TiCoIr2 (P4mm)

TiCoIr2 was modelled from TiCoCu2 (P4mm; itself made from TiCu by substitution) by replacing Cu by Ir.

Method
The geometry is from PBEsol (420 eV cutoff) under symmetry constraints. Values from the machine-learned potential PET-OMat-S follow a separate relaxation.

Computing times, on virtual CPUs of a shared Intel Xeon (Granite Rapids) server
Method | k-points | One run
PBEsol | 12×12×7 | 42 s on 1 CPU
r2SCAN | 12×12×7 | 82 s on 1 CPU
PET-OMat-S | n/a | under 1 s on 1 CPU
One run is the wall time to compute the 4-atom cell from scratch, at fixed geometry with those k-points, plus any analysis of its bands, orbitals and charges, which differs between methods.

A machine-learned potential finds that this structure, once disturbed, distorts and gains at least 211 meV per atom. The properties listed below are for a state with no moment on Co. The plasma energy is the unscreened one, from the bands' slopes on the Fermi surface, which was sampled on a fine grid of its own, and not on the k-mesh. It is not the plasmon's energy, which is shifted by transitions between bands. Among metals that have been measured, Drude fits to optical data mostly come within 10% of such values for simple and noble metals. They are up to about 40% lower for transition metals and their compounds, and lower still for strongly correlated ones. The mean over directions is a root mean square. Spin-orbit coupling can matter with Ir: in tests on metals with 5d elements, it lowered the plasma energy by 5% typically and 17% at most. The product ρλ of resistivity and mean free path follows from the Fermi surface alone, which was sampled on a fine grid of its own, and not on the k-mesh. It assumes one mean free path λ for all electrons, and gives neither ρ nor λ by itself. The smaller it is, the less resistivity a thin film's or wire's surfaces add. As a guide to real films it is rough: among metals that have been measured, fits to resistivity against thickness match it for some, and are larger for most, at times tenfold. The mean over directions is a harmonic one, and can be far from the value in any one direction: here the values in the basal plane and along c differ by a factor of up to 1.7. Spin-orbit coupling can matter with Ir: in tests on W and Pt, it raised ρλ by 10 to 25%.

Structure
data_TiCoIr2
_symmetry_space_group_name_H-M 'P4mm'
_symmetry_Int_Tables_number 99
_cell_length_a 3.153
_cell_length_b 3.153
_cell_length_c 5.439
_cell_angle_alpha 90
_cell_angle_beta 90
_cell_angle_gamma 90
loop_
_atom_site_label
_atom_site_fract_x
_atom_site_fract_y
_atom_site_fract_z
Ti1 0.5 0.5 0.6093
Co1 0 0 0.3609
Ir1 0 0 0.8678
Ir2 0.5 0.5 0.1619

Properties
Formation energy (eV/atom): PBEsol gives −0.203, PET-OMat-S gives −0.224
Volume per atom (Å³): PBEsol gives 13.52, PET-OMat-S gives 14.20
Drude plasma energy (mean over directions), in eV: PBEsol gives 4.17
Resistivity times mean free path, ρλ (mean over directions), in 10⁻¹⁶ Ω m²: PBEsol gives 9.6

It has no band gap in PBEsol, and the states at the Fermi level are mainly Ir d and Co d.

Stability
At 0 K, PBEsol finds it unstable against strain.